Relaxed structures: TaMoN

In TaMoN, one Ta atom in 8 was replaced by Zr or Sb. All runs used one cell of 24 atoms, in which the atoms and the lattice relaxed.

Zr substituting for Ta in TaMoN (P4/nmm), 1 in 8, relaxed in r2SCAN:
{"group": "I4mm", "cell": {"a": 6.183, "c": 15.633}, "sites": [["Mo", "2a", 0, 0, 0.2977], ["Mo", "2a", 0, 0, 0.7971], ["Mo", "4b", 0, 0.5, 0.2984], ["Mo", "8c", 0.2489, 0.2489, 0.703], ["N", "2a", 0, 0, 0.4378], ["N", "2a", 0, 0, 0.9344], ["N", "4b", 0, 0.5, 0.4385], ["N", "8c", 0.2445, 0.2445, 0.5618], ["Ta", "2a", 0, 0, 0.5836], ["Ta", "4b", 0, 0.5, 0.0843], ["Ta", "8c", 0.2491, 0.2491, 0.417], ["Zr", "2a", 0, 0, 0.0799]]}

Zr substituting for Ta in TaMoN (P4/nmm), 1 in 8, relaxed in PBEsol:
{"group": "I4mm", "cell": {"a": 6.158, "c": 15.501}, "sites": [["Mo", "2a", 0, 0, 0.2977], ["Mo", "2a", 0, 0, 0.7969], ["Mo", "4b", 0, 0.5, 0.2982], ["Mo", "8c", 0.249, 0.249, 0.7029], ["N", "2a", 0, 0, 0.4373], ["N", "2a", 0, 0, 0.9337], ["N", "4b", 0, 0.5, 0.4378], ["N", "8c", 0.2449, 0.2449, 0.5626], ["Ta", "2a", 0, 0, 0.5827], ["Ta", "4b", 0, 0.5, 0.0831], ["Ta", "8c", 0.2493, 0.2493, 0.4181], ["Zr", "2a", 0, 0, 0.0791]]}

Zr substituting for Ta in TaMoN (P4/nmm), 1 in 8, relaxed in r2SCAN+SOC:
{"group": "I4mm", "cell": {"a": 6.182, "c": 15.632}, "sites": [["Mo", "2a", 0, 0, 0.2978], ["Mo", "2a", 0, 0, 0.7971], ["Mo", "4b", 0, 0.5, 0.2984], ["Mo", "8c", 0.2489, 0.2489, 0.7029], ["N", "2a", 0, 0, 0.4379], ["N", "2a", 0, 0, 0.9344], ["N", "4b", 0, 0.5, 0.4386], ["N", "8c", 0.2444, 0.2444, 0.5617], ["Ta", "2a", 0, 0, 0.5837], ["Ta", "4b", 0, 0.5, 0.0844], ["Ta", "8c", 0.2491, 0.2491, 0.417], ["Zr", "2a", 0, 0, 0.0799]]}

Zr substituting for Ta in TaMoN (P4/nmm), 1 in 8, relaxed in HSE06:
{"group": "I4mm", "cell": {"a": 6.16, "c": 15.547}, "sites": [["Mo", "2a", 0, 0, 0.2974], ["Mo", "2a", 0, 0, 0.7968], ["Mo", "4b", 0, 0.5, 0.298], ["Mo", "8c", 0.2489, 0.2489, 0.7033], ["N", "2a", 0, 0, 0.4374], ["N", "2a", 0, 0, 0.9341], ["N", "4b", 0, 0.5, 0.4381], ["N", "8c", 0.2449, 0.2449, 0.5622], ["Ta", "2a", 0, 0, 0.5835], ["Ta", "4b", 0, 0.5, 0.0843], ["Ta", "8c", 0.2491, 0.2491, 0.4171], ["Zr", "2a", 0, 0, 0.0797]]}

Sb substituting for Ta in TaMoN (P4/nmm), 1 in 8, relaxed in r2SCAN:
{"group": "I4mm", "cell": {"a": 6.232, "c": 15.676}, "sites": [["Mo", "2a", 0, 0, 0.2994], ["Mo", "2a", 0, 0, 0.794], ["Mo", "4b", 0, 0.5, 0.2982], ["Mo", "8c", 0.2463, 0.2463, 0.7026], ["N", "2a", 0, 0, 0.4353], ["N", "2a", 0, 0, 0.9313], ["N", "4b", 0, 0.5, 0.4375], ["N", "8c", 0.2327, 0.2327, 0.558], ["Sb", "2a", 0, 0, 0.1086], ["Ta", "2a", 0, 0, 0.5842], ["Ta", "4b", 0, 0.5, 0.0808], ["Ta", "8c", 0.2472, 0.2472, 0.9179]]}

Sb substituting for Ta in TaMoN (P4/nmm), 1 in 8, relaxed in PBEsol:
{"group": "I4mm", "cell": {"a": 6.202, "c": 15.557}, "sites": [["Mo", "2a", 0, 0, 0.2995], ["Mo", "2a", 0, 0, 0.7944], ["Mo", "4b", 0, 0.5, 0.2981], ["Mo", "8c", 0.2462, 0.2462, 0.7025], ["N", "2a", 0, 0, 0.4355], ["N", "2a", 0, 0, 0.9317], ["N", "4b", 0, 0.5, 0.4367], ["N", "8c", 0.2345, 0.2345, 0.5587], ["Sb", "2a", 0, 0, 0.1071], ["Ta", "2a", 0, 0, 0.5837], ["Ta", "4b", 0, 0.5, 0.0797], ["Ta", "8c", 0.2476, 0.2476, 0.9186]]}

Sb substituting for Ta in TaMoN (P4/nmm), 1 in 8, relaxed in r2SCAN+SOC:
{"group": "I4mm", "cell": {"a": 6.231, "c": 15.674}, "sites": [["Mo", "2a", 0, 0, 0.2994], ["Mo", "2a", 0, 0, 0.7942], ["Mo", "4b", 0, 0.5, 0.2983], ["Mo", "8c", 0.2462, 0.2462, 0.7025], ["N", "2a", 0, 0, 0.4353], ["N", "2a", 0, 0, 0.9315], ["N", "4b", 0, 0.5, 0.4376], ["N", "8c", 0.2324, 0.2324, 0.5579], ["Sb", "2a", 0, 0, 0.109], ["Ta", "2a", 0, 0, 0.5843], ["Ta", "4b", 0, 0.5, 0.0807], ["Ta", "8c", 0.2472, 0.2472, 0.9179]]}

Sb substituting for Ta in TaMoN (P4/nmm), 1 in 8, relaxed in HSE06:
{"group": "I4mm", "cell": {"a": 6.209, "c": 15.588}, "sites": [["Mo", "2a", 0, 0, 0.299], ["Mo", "2a", 0, 0, 0.7936], ["Mo", "4b", 0, 0.5, 0.2979], ["Mo", "8c", 0.2465, 0.2465, 0.7028], ["N", "2a", 0, 0, 0.4352], ["N", "2a", 0, 0, 0.9308], ["N", "4b", 0, 0.5, 0.4371], ["N", "8c", 0.2331, 0.2331, 0.5585], ["Sb", "2a", 0, 0, 0.1081], ["Ta", "2a", 0, 0, 0.5842], ["Ta", "4b", 0, 0.5, 0.0808], ["Ta", "8c", 0.2472, 0.2472, 0.918]]}
